RbRhTe2 (P-3m1)

RbRhTe2 was modelled from KRhTe2 (P-3m1) by replacing K by Rb.

Method
We optimised the atoms and lattice with plane-wave r2SCAN in VASP, keeping the symmetry. We then ran G0W0@r2SCAN (VASP) on the result.

Computing times, on virtual CPUs of a shared Intel Xeon server
Method | k-points | One run
r2SCAN (VASP) | 8×8×4 | not given
LAK (VASP) | 8×8×4 | not given
TASK (VASP) | 8×8×4 | not given
B3LYP (PySCF) | 4×4×2 | 38 min on 1 CPU
HSE06 (VASP) | 4×4×2 | not given
G0W0@r2SCAN (VASP) | 5×5×2 | not given
QSGW (VASP) | 3×3×1 | not given
One run is the wall time to compute the 4-atom cell from scratch, at fixed geometry with those k-points, plus any analysis of its bands, orbitals and charges, which differs between methods.

The G0W0@r2SCAN k-mesh misses a band edge, which was reached by a step of 0.30 eV along the r2SCAN bands. Spin-orbit coupling is left out of the properties listed below, though the crystal holds Te. For the thermal conductivity, force constants were fitted to randomly displaced supercells, with k-meshes of their own, for the phonons' Boltzmann equation with three-phonon, four-phonon and isotope scattering. The crystal is perfect, ordered and at its 0 K volume, and conduction and scattering by electrons are left out. With r2SCAN or PBEsol, half of about 90 measured crystals came within a fifth and nine in ten within a factor of 2, not counting the softest and most anharmonic, for which no value is given. Where no program gave Born charges under r2SCAN, PBEsol's were used, which in eleven tests changed a value by up to 4%. A learned potential lacks long-range dipole forces, and is typically 10 to 25% from DFT.

Structure
The crystal is trigonal (P-3m1). Its primitive cell in extended XYZ format, in Å:
4
Lattice="4.1178 0 0 -2.0589 3.5661 0 0 0 8.0898" pbc="T T T"
Rb 0 0 0
Rh 0 0 4.045
Te 0 2.377 2.753
Te 2.059 1.189 5.337

Stability
At 0 K, r2SCAN finds no imaginary vibration at the zone centre.

Properties
Band gap (eV): r2SCAN gives 0.72, G0W0@r2SCAN gives 1.32
Formation energy (eV/atom): r2SCAN gives −0.733
Volume per atom (Å³): r2SCAN gives 29.70
Mean lattice thermal conductivity at 300 K (W/(m K)): r2SCAN gives 3.89

In r2SCAN the gap is indirect; the valence edge is mainly Te p; the conduction edge is mainly Rh d. QSGW tends to overestimate gaps. The self-consistent QSGW in the program VASP gives a band gap of 1.28 eV.